Relaxed structures: CdZn4O5

A uniaxial stress strained CdZn4O5 along [010]. Positive strain is tensile. The atoms and the rest of the lattice relaxed, so that the only stress is the imposed one.

CdZn4O5 (Immm), unstable to distortion according to a learned potential, relaxed in PBEsol (VASP):
{"group": "Immm", "cell": {"a": 3.06, "b": 4.42, "c": 15.456}, "sites": [["Cd", "2a", 0, 0, 0], ["O", "2d", 0, 0.5, 0], ["O", "4j", 0, 0.5, 0.1986], ["O", "4j", 0, 0.5, 0.3872], ["Zn", "4i", 0, 0, 0.2038], ["Zn", "4i", 0, 0, 0.3954]]}

CdZn4O5 (Immm), unstable to distortion according to a learned potential, relaxed in LDA (SIESTA):
{"group": "Immm", "cell": {"a": 3.025, "b": 4.347, "c": 15.276}, "sites": [["Cd", "2a", 0, 0, 0], ["O", "2d", 0, 0.5, 0], ["O", "4j", 0, 0.5, 0.1986], ["O", "4j", 0, 0.5, 0.3873], ["Zn", "4i", 0, 0, 0.2039], ["Zn", "4i", 0, 0, 0.3957]]}

CdZn4O5 (Immm), +1.5% uniaxial strain along [010], relaxed in r2SCAN (VASP):
{"group": "Immm", "cell": {"a": 3.048, "b": 4.501, "c": 15.393}, "sites": [["Cd", "2a", 0, 0, 0], ["O", "2d", 0, 0.5, 0], ["O", "4j", 0, 0.5, 0.1985], ["O", "4j", 0, 0.5, 0.3871], ["Zn", "4i", 0, 0, 0.204], ["Zn", "4i", 0, 0, 0.3955]]}

CdZn4O5 (Immm), +1.5% uniaxial strain along [010], relaxed in PBEsol (VASP):
{"group": "Immm", "cell": {"a": 3.045, "b": 4.487, "c": 15.374}, "sites": [["Cd", "2a", 0, 0, 0], ["O", "2d", 0, 0.5, 0], ["O", "4j", 0, 0.5, 0.1984], ["O", "4j", 0, 0.5, 0.3872], ["Zn", "4i", 0, 0, 0.204], ["Zn", "4i", 0, 0, 0.3958]]}

CdZn4O5 (Immm), +1.5% uniaxial strain along [010], relaxed in LDA (SIESTA):
{"group": "Immm", "cell": {"a": 3.012, "b": 4.412, "c": 15.201}, "sites": [["Cd", "2a", 0, 0, 0], ["O", "2d", 0, 0.5, 0], ["O", "4j", 0, 0.5, 0.1984], ["O", "4j", 0, 0.5, 0.3873], ["Zn", "4i", 0, 0, 0.2041], ["Zn", "4i", 0, 0, 0.396]]}

CdZn4O5 (Immm), +3% uniaxial strain along [010], relaxed in r2SCAN (VASP):
{"group": "Immm", "cell": {"a": 3.035, "b": 4.568, "c": 15.317}, "sites": [["Cd", "2a", 0, 0, 0], ["O", "2d", 0, 0.5, 0], ["O", "4j", 0, 0.5, 0.1982], ["O", "4j", 0, 0.5, 0.3872], ["Zn", "4i", 0, 0, 0.2041], ["Zn", "4i", 0, 0, 0.3961]]}

CdZn4O5 (Immm), +3% uniaxial strain along [010], relaxed in PBEsol (VASP):
{"group": "Immm", "cell": {"a": 3.032, "b": 4.553, "c": 15.301}, "sites": [["Cd", "2a", 0, 0, 0], ["O", "2d", 0, 0.5, 0], ["O", "4j", 0, 0.5, 0.1982], ["O", "4j", 0, 0.5, 0.3871], ["Zn", "4i", 0, 0, 0.2042], ["Zn", "4i", 0, 0, 0.3962]]}

CdZn4O5 (Immm), +3% uniaxial strain along [010], relaxed in LDA (SIESTA):
{"group": "Immm", "cell": {"a": 3.0, "b": 4.477, "c": 15.135}, "sites": [["Cd", "2a", 0, 0, 0], ["O", "2d", 0, 0.5, 0], ["O", "4j", 0, 0.5, 0.1982], ["O", "4j", 0, 0.5, 0.3873], ["Zn", "4i", 0, 0, 0.2042], ["Zn", "4i", 0, 0, 0.3964]]}

CdZn4O5 (Immm), +4.5% uniaxial strain along [010], relaxed in r2SCAN (VASP):
{"group": "Immm", "cell": {"a": 3.022, "b": 4.634, "c": 15.251}, "sites": [["Cd", "2a", 0, 0, 0], ["O", "2d", 0, 0.5, 0], ["O", "4j", 0, 0.5, 0.198], ["O", "4j", 0, 0.5, 0.3871], ["Zn", "4i", 0, 0, 0.2042], ["Zn", "4i", 0, 0, 0.3964]]}

CdZn4O5 (Immm), +4.5% uniaxial strain along [010], relaxed in PBEsol (VASP):
{"group": "Immm", "cell": {"a": 3.019, "b": 4.62, "c": 15.235}, "sites": [["Cd", "2a", 0, 0, 0], ["O", "2d", 0, 0.5, 0], ["O", "4j", 0, 0.5, 0.198], ["O", "4j", 0, 0.5, 0.3871], ["Zn", "4i", 0, 0, 0.2044], ["Zn", "4i", 0, 0, 0.3966]]}

CdZn4O5 (Immm), +4.5% uniaxial strain along [010], relaxed in LDA (SIESTA):
{"group": "Immm", "cell": {"a": 2.988, "b": 4.542, "c": 15.076}, "sites": [["Cd", "2a", 0, 0, 0], ["O", "2d", 0, 0.5, 0], ["O", "4j", 0, 0.5, 0.1981], ["O", "4j", 0, 0.5, 0.3873], ["Zn", "4i", 0, 0, 0.2044], ["Zn", "4i", 0, 0, 0.3967]]}

CdZn4O5 (Immm), +4.5% uniaxial strain along [010], other dimensions held, relaxed in r2SCAN (VASP):
{"group": "Immm", "cell": {"a": 3.065, "b": 4.634, "c": 15.468}, "sites": [["Cd", "2a", 0, 0, 0], ["O", "2d", 0, 0.5, 0], ["O", "4j", 0, 0.5, 0.1983], ["O", "4j", 0, 0.5, 0.3871], ["Zn", "4i", 0, 0, 0.2035], ["Zn", "4i", 0, 0, 0.3954]]}

CdZn4O5 (Immm), +4.5% uniaxial strain along [010], other dimensions held, relaxed in PBEsol (VASP):
{"group": "Immm", "cell": {"a": 3.06, "b": 4.62, "c": 15.455}, "sites": [["Cd", "2a", 0, 0, 0], ["O", "2d", 0, 0.5, 0], ["O", "4j", 0, 0.5, 0.1983], ["O", "4j", 0, 0.5, 0.3871], ["Zn", "4i", 0, 0, 0.2038], ["Zn", "4i", 0, 0, 0.3959]]}

CdZn4O5 (Immm), +4.5% uniaxial strain along [010], other dimensions held, relaxed in LDA (SIESTA):
{"group": "Immm", "cell": {"a": 3.025, "b": 4.542, "c": 15.275}, "sites": [["Cd", "2a", 0, 0, 0], ["O", "2d", 0, 0.5, 0], ["O", "4j", 0, 0.5, 0.1983], ["O", "4j", 0, 0.5, 0.3873], ["Zn", "4i", 0, 0, 0.204], ["Zn", "4i", 0, 0, 0.3961]]}
